Computed properties of LaIrGe2Si (I4mm)

LaIrGe2Si was modelled from LaNiGe2Si (I4mm) by replacing Ni by Ir.

Our DFT code relaxed the cell in r2SCAN, with our DFT code's soft PAW datasets, plane waves to 500 eV, Gaussian smearing of 0.1 eV. A copy was also relaxed with PBEsol (our DFT code).

Computing times, on virtual CPUs of a shared AMD EPYC server
Method | k-points | One run
r2SCAN (our DFT code) | 9×9×9 | 41 s on 1 CPU
PBEsol (our DFT code) | 9×9×9 | 30 s on 1 CPU
MS0 (VASP) | 9×9×9 | not given
HSE06 (our DFT code) | 7×7×7 | 54 s on 4 CPUs
One run is the wall time to compute the 5-atom cell from scratch, at fixed geometry with those k-points, plus any analysis of its bands, orbitals and charges, which differs between methods.

The plasma energy is the unscreened one, from the bands' slopes on the Fermi surface, which was sampled on a fine grid of its own, and not on the k-mesh. It is not the plasmon's energy, which is shifted by transitions between bands. Among metals that have been measured, Drude fits to optical data mostly come within 10% of such values for simple and noble metals. They are up to about 40% lower for transition metals and their compounds, and lower still for strongly correlated ones. The mean over directions is a root mean square. Spin-orbit coupling can matter with Ir: in tests on metals with 5d elements, it lowered the plasma energy by 5% typically and 17% at most. The resistivity is only the part that phonons cause in a perfect, ordered crystal, by the Boltzmann equation with harmonic phonons and no thermal expansion. In tests, half of 74 compounds measured 1.1 to 2 times r2SCAN's value, or 1.2 to 2.1 times PBEsol's, in part from their defects. A quarter measured more, carbides often several times as much, and a few about a third less than was computed. Spin-orbit coupling is left out, and can matter with Ir: in tests with Ta, W, Re, Ir and Pt, leaving it out put the resistivity 4 to 36% low. The mean over directions is the inverse of the mean conductivity, and is near a polycrystal's value.

Formation energy (eV/atom): r2SCAN gives −0.797, PBEsol gives −0.801
Volume per atom (Å³): r2SCAN gives 19.36, PBEsol gives 18.94
Resistivity from phonons at 300 K (mean over directions), in μΩ cm: r2SCAN gives 23.6, PBEsol gives 22.6
Drude plasma energy (mean over directions), in eV: r2SCAN gives 4.15, PBEsol gives 4.06

It has no band gap in r2SCAN. It has none in HSE06 either.

At 0 K, r2SCAN finds no imaginary vibration in a supercell of 135 atoms.

data_LaIrGe2Si
_symmetry_space_group_name_H-M 'I4mm'
_symmetry_Int_Tables_number 107
_cell_length_a 4.413
_cell_length_b 4.413
_cell_length_c 9.938
_cell_angle_alpha 90
_cell_angle_beta 90
_cell_angle_gamma 90
loop_
_atom_site_label
_atom_site_fract_x
_atom_site_fract_y
_atom_site_fract_z
Si1 0 0 0.4134
Ir1 0 0 0.6464
Ge1 0 0.5 0.2586
La1 0 0 0.9949